Crystal record: MgTiN2 (Pmmn)

MgTiN2 was modelled from CaTiN2 (Pmmn) by replacing Ca by Mg.

We optimised the atoms and lattice with plane-wave PBEsol in Quantum ESPRESSO, keeping the symmetry. We then ran the hybrid HSE06 (VASP) on the result. For comparison we relaxed it with the machine-learned potential PET-OMAD-S and r2SCAN (VASP).

Computing times, on virtual CPUs of a shared Intel Xeon server
Method | k-points | One run
PBEsol (Quantum ESPRESSO) | 6×7×3 | 1.9 min on 1 CPU
r2SCAN (VASP) | 6×7×3 | not given
TASK (VASP) | 6×7×3 | not given
RS-DDH (VASP) | 4×4×2 | not given
HSE06 (VASP) | 4×4×2 | not given
PET-OMAD-S | n/a | under 1 s on 1 CPU
One run is the wall time to compute the 8-atom cell from scratch, at fixed geometry with those k-points, plus any analysis of its bands, orbitals and charges, which differs between methods. One run of RS-DDH (VASP) leaves out the run for its permittivity.

A machine-learned potential finds that this structure, once disturbed, distorts and gains at least 259 meV per atom.

{"space_group": "Pmmn (No. 59, origin choice 1)", "abc_angstrom": [3.347, 3.823, 7.393], "angles": [90, 90, 90], "sites": [["N", "2a", 0, 0, 0.1475], ["N", "2b", 0, 0.5, 0.4558], ["Mg", "2a", 0, 0, 0.8708], ["Ti", "2a", 0, 0, 0.3978]]}

Ti has 5 N at 1.85 to 1.99 Å.

Property | PBEsol | HSE06 | PET-OMAD-S | r2SCAN
Band gap (eV) | 0.72 | 1.81 | n/a | 1.20
Formation energy (eV/atom) | −1.175 | n/a | −1.189 | −1.271
Volume per atom (Å³) | 11.83 | n/a | 11.81 | 12.04
Harmonic-mean hole mass (m_e) | 0.47 | n/a | n/a | 0.56
Highest TO phonon at Γ (cm⁻¹) | 874 | n/a | 864 | n/a

In PBEsol the gap is direct; the valence edge is mainly N p; the conduction edge is mainly Ti d.

A sample of this composition has been made, with a cell that fits Fm-3m (Wang et al., 2018).

At 0 K, PBEsol finds it unstable, with imaginary vibration at the zone centre (down to 176i cm⁻¹).